Computed properties of LaGeSi (I-4m2)

The starting structure is that of SmSi2 (I4_1/amd), with half of the Si replaced by Ge and Sm replaced by La in one ordered arrangement.

The DFT code relaxed the cell in PBE, with the DFT code's soft PAW datasets, plane waves to 420 eV, Gaussian smearing of 0.1 eV. A copy was also relaxed with the machine-learned potential SevenNet-l3i5.

Computing times, on virtual CPUs of a shared Intel Xeon (Granite Rapids) server
Method | k-points | One run
PBE | 9×9×9 | 84 s on 1 CPU
r2SCAN | 9×9×9 | 2.5 min on 1 CPU
SevenNet-l3i5 | n/a | under 1 s on 1 CPU
One run is the wall time to compute the 6-atom cell from scratch, at fixed geometry with those k-points, plus any analysis of its bands, orbitals and charges, which differs between methods.

The density of states is a broadened average over interpolated bands, and can be 20% or more from the value at the Fermi level itself.

Tetragonal, I-4m2 (No. 119), with a = 4.288 Å, c = 15.075 Å
Si 4e (0, 0, 0.0786)
Ge 4f (1/2, 0, 0.1628)
La 2b (0, 0, 1/2), 2c (0, 1/2, 1/4)

Property | PBE | SevenNet-l3i5
Formation energy (eV/atom) | −0.664 | −0.684
Volume per atom (Å³) | 23.10 | 23.08
Bulk modulus (GPa) | 68 | 65
Density of states at E_F (states/eV per atom) | 0.44 | n/a
Shear modulus (GPa) | 25 | 17
Highest phonon at Γ (cm⁻¹) | 357 | 334

It has no band gap in PBE.

At 0 K, PBE finds no imaginary vibration at the zone centre.